Relaxed structures: Sn4S5Se3

One point defect at a time was put into Sn4S5Se3: S vacancy (site 2 of 4); Sn interstitial. The perfect cell has 24 atoms. Its lattice was held, and the atoms relaxed.

Sn4S5Se3 (Cm), relaxed in PBEsol (VASP):
{"group": "Cm", "cell": {"a": 12.843, "b": 7.423, "c": 7.475, "beta": 124.88}, "sites": [["S", "2a", 0.1178, 0.5, 0.8598], ["S", "2a", 0.1263, 0, 0.869], ["S", "2a", 0.1276, 0, 0.3893], ["S", "4b", 0.3765, 0.242, 0.3786], ["Se", "2a", 0.128, 0.5, 0.3681], ["Se", "4b", 0.3778, 0.2603, 0.8797], ["Sn", "2a", 0.3729, 0, 0.1263], ["Sn", "2a", 0.3738, 0, 0.6233], ["Sn", "4b", 0.1225, 0.2504, 0.6238]]}

A neutral S vacancy (site 2 of 4) in Sn4S5Se3 (Cm), 24-atom cell, relaxed in PBEsol (VASP):
23
Lattice="0 -7.4234 0 -6.4972 -3.7117 0.0231 -4.288 0 -12.106" pbc="T T T"
Sn -6.242 -4.014 -11.451
S -4.333 -3.659 -9.894
S -4.002 -7.092 -9.807
S -7.442 -5.445 -9.787
Sn -5.745 -1.56 -8.661
Sn -5.249 -5.382 -8.251
Sn -8.755 -3.911 -8.125
Se -3.594 -2.025 -6.916
S -6.445 -7.131 -6.791
Se -6.57 -3.564 -6.768
Se -3.112 -5.487 -6.655
Sn -4.437 -7.425 -5.306
S -5.414 -9.251 -3.759
S -2.3 -7.522 -3.819
S -5.382 -5.606 -3.692
S -2.146 -3.755 -3.706
Sn -6.461 -7.449 -2.274
Sn -3.233 -5.656 -2.308
Sn -3.267 -1.919 -2.269
Se -0.945 -5.854 -0.855
S -4.145 -3.808 -0.725
Se -1.075 -1.857 -0.655
Se -4.323 -7.487 -0.634

A neutral Sn interstitial in Sn4S5Se3 (Cm), 24-atom cell, relaxed in PBEsol (VASP):
25
Lattice="0 -7.4234 0 -6.4972 -3.7117 0.0231 -4.288 0 -12.106" pbc="T T T"
Sn -6.387 -3.731 -11.294
S -7.496 -9.269 -9.871
S -4.189 -7.277 -9.84
S -4.241 -3.654 -9.845
S -7.415 -5.497 -9.738
Sn -5.327 -1.727 -8.568
Sn -5.247 -5.456 -8.299
Sn -8.539 -3.639 -8.318
S -6.34 -7.389 -6.808
Se -3.169 -1.983 -6.83
Se -3.082 -5.468 -6.694
Se -6.345 -3.561 -6.66
Sn -4.24 -7.467 -5.24
Sn -7.462 -5.601 -5.177
S -5.301 -9.277 -3.708
S -2.137 -7.473 -3.697
S -5.295 -5.652 -3.675
S -2.082 -3.786 -3.674
Sn -3.215 -1.925 -2.168
Sn -6.406 -7.53 -2.143
Sn -3.188 -5.643 -2.013
S -4.239 -3.748 -0.666
Se -0.958 -1.802 -0.695
Se -0.933 -5.745 -0.602
Se -4.285 -7.524 -0.484
